Relaxed structures: CuC2N2S2

Biaxial strain was applied to CuC2N2S2 in the (010) plane. Positive strain is tensile. The atoms and the rest of the lattice relaxed, so that the only stress is the imposed one.

CuC2N2S2 (P-1), relaxed in vdW-DF-cx (SIESTA):
{"group": "P-1", "cell": {"a": 3.737, "b": 5.525, "c": 6.026, "alpha": 95.7, "beta": 94.72, "gamma": 108.34}, "sites": [["C", "2i", 0.2613, 0.4897, 0.7878], ["Cu", "1a", 0, 0, 0], ["N", "2i", 0.1022, 0.2756, 0.8308], ["S", "2i", 0.4519, 0.781, 0.716]]}

CuC2N2S2 (P-1), -1% biaxial strain in the (010) plane, relaxed in PBE+D3(BJ) (VASP):
{"group": "P-1", "cell": {"a": 3.777, "b": 5.534, "c": 5.926, "alpha": 94.45, "beta": 95.47, "gamma": 109.7}, "sites": [["C", "2i", 0.2651, 0.4922, 0.7838], ["Cu", "1a", 0, 0, 0], ["N", "2i", 0.1022, 0.2817, 0.8278], ["S", "2i", 0.468, 0.7796, 0.7135]]}

CuC2N2S2 (P-1), -1% biaxial strain in the (010) plane, relaxed in vdW-DF-cx (SIESTA):
{"group": "P-1", "cell": {"a": 3.7, "b": 5.529, "c": 5.966, "alpha": 95.17, "beta": 94.71, "gamma": 108.07}, "sites": [["C", "2i", 0.261, 0.4915, 0.7862], ["Cu", "1a", 0, 0, 0], ["N", "2i", 0.1015, 0.2772, 0.8292], ["S", "2i", 0.4513, 0.7831, 0.7138]]}

CuC2N2S2 (P-1), +1% biaxial strain in the (010) plane, relaxed in PBE+D3(BJ) (VASP):
{"group": "P-1", "cell": {"a": 3.853, "b": 5.529, "c": 6.043, "alpha": 95.68, "beta": 95.51, "gamma": 110.22}, "sites": [["C", "2i", 0.2651, 0.4875, 0.7867], ["Cu", "1a", 0, 0, 0], ["N", "2i", 0.1036, 0.2777, 0.8306], ["S", "2i", 0.4679, 0.7741, 0.7176]]}

CuC2N2S2 (P-1), +1% biaxial strain in the (010) plane, relaxed in vdW-DF-cx (SIESTA):
{"group": "P-1", "cell": {"a": 3.773, "b": 5.522, "c": 6.085, "alpha": 96.23, "beta": 94.76, "gamma": 108.6}, "sites": [["C", "2i", 0.2611, 0.4878, 0.7893], ["Cu", "1a", 0, 0, 0], ["N", "2i", 0.1022, 0.274, 0.8324], ["S", "2i", 0.4524, 0.7787, 0.718]]}

CuC2N2S2 (P-1), +2% biaxial strain in the (010) plane, relaxed in PBE+D3(BJ) (VASP):
{"group": "P-1", "cell": {"a": 3.891, "b": 5.529, "c": 6.103, "alpha": 96.38, "beta": 95.51, "gamma": 110.49}, "sites": [["C", "2i", 0.2649, 0.4848, 0.7883], ["Cu", "1a", 0, 0, 0], ["N", "2i", 0.104, 0.2754, 0.832], ["S", "2i", 0.4676, 0.7709, 0.7197]]}

CuC2N2S2 (P-1), +2% biaxial strain in the (010) plane, relaxed in vdW-DF-cx (SIESTA):
{"group": "P-1", "cell": {"a": 3.811, "b": 5.52, "c": 6.145, "alpha": 96.64, "beta": 94.77, "gamma": 108.87}, "sites": [["C", "2i", 0.2615, 0.4865, 0.7911], ["Cu", "1a", 0, 0, 0], ["N", "2i", 0.103, 0.2729, 0.8341], ["S", "2i", 0.4531, 0.7771, 0.7202]]}

CuC2N2S2 (P-1), +2% biaxial strain in the (010) plane, other dimensions held, relaxed in PBE+D3(BJ) (VASP):
{"group": "P-1", "cell": {"a": 3.892, "b": 5.546, "c": 6.105, "alpha": 95.17, "beta": 95.47, "gamma": 110.33}, "sites": [["C", "2i", 0.2686, 0.4889, 0.7892], ["Cu", "1a", 0, 0, 0], ["N", "2i", 0.1064, 0.2792, 0.8326], ["S", "2i", 0.4727, 0.7754, 0.7205]]}

CuC2N2S2 (P-1), +2% biaxial strain in the (010) plane, other dimensions held, relaxed in vdW-DF-cx (SIESTA):
{"group": "P-1", "cell": {"a": 3.812, "b": 5.539, "c": 6.147, "alpha": 95.81, "beta": 94.71, "gamma": 108.7}, "sites": [["C", "2i", 0.2632, 0.4888, 0.7921], ["Cu", "1a", 0, 0, 0], ["N", "2i", 0.1042, 0.2751, 0.8344], ["S", "2i", 0.455, 0.7796, 0.7216]]}
